Relaxed structures: Mg3ZnO4

In Mg3ZnO4, every O atom was replaced by S or Se. Each began in the structure of Mg3ZnO4, and the atoms and the lattice relaxed within its symmetry.

Mg3ZnO4 (R-3m), relaxed in PBEsol (VASP):
{"group": "R-3m", "cell": {"a": 2.992, "c": 29.222}, "sites": [["Mg", "3b", 0, 0, 0.5], ["Mg", "6c", 0, 0, 0.2497], ["O", "6c", 0, 0, 0.1252], ["O", "6c", 0, 0, 0.3764], ["Zn", "3a", 0, 0, 0]]}

Mg3ZnO4 (R-3m), relaxed in LDA (CP2K):
{"group": "R-3m", "cell": {"a": 2.977, "c": 29.083}, "sites": [["Mg", "3b", 0, 0, 0.5], ["Mg", "6c", 0, 0, 0.25], ["O", "6c", 0, 0, 0.1251], ["O", "6c", 0, 0, 0.376], ["Zn", "3a", 0, 0, 0]]}

Mg3ZnS4 (R-3m), relaxed in PBEsol (VASP):
{"group": "R-3m", "cell": {"a": 3.637, "c": 35.581}, "sites": [["Mg", "3b", 0, 0, 0.5], ["Mg", "6c", 0, 0, 0.2509], ["S", "6c", 0, 0, 0.1245], ["S", "6c", 0, 0, 0.373], ["Zn", "3a", 0, 0, 0]]}

Mg3ZnS4 (R-3m), relaxed in r2SCAN (VASP):
{"group": "R-3m", "cell": {"a": 3.652, "c": 35.735}, "sites": [["Mg", "3b", 0, 0, 0.5], ["Mg", "6c", 0, 0, 0.2507], ["S", "6c", 0, 0, 0.1246], ["S", "6c", 0, 0, 0.3735], ["Zn", "3a", 0, 0, 0]]}

Mg3ZnS4 (R-3m), relaxed in LDA (CP2K):
{"group": "R-3m", "cell": {"a": 3.624, "c": 35.441}, "sites": [["Mg", "3b", 0, 0, 0.5], ["Mg", "6c", 0, 0, 0.2511], ["S", "6c", 0, 0, 0.1245], ["S", "6c", 0, 0, 0.3725], ["Zn", "3a", 0, 0, 0]]}

Mg3ZnSe4 (R-3m), relaxed in LDA (CP2K):
{"group": "R-3m", "cell": {"a": 3.814, "c": 37.345}, "sites": [["Mg", "3b", 0, 0, 0.5], ["Mg", "6c", 0, 0, 0.2512], ["Se", "6c", 0, 0, 0.1244], ["Se", "6c", 0, 0, 0.3723], ["Zn", "3a", 0, 0, 0]]}
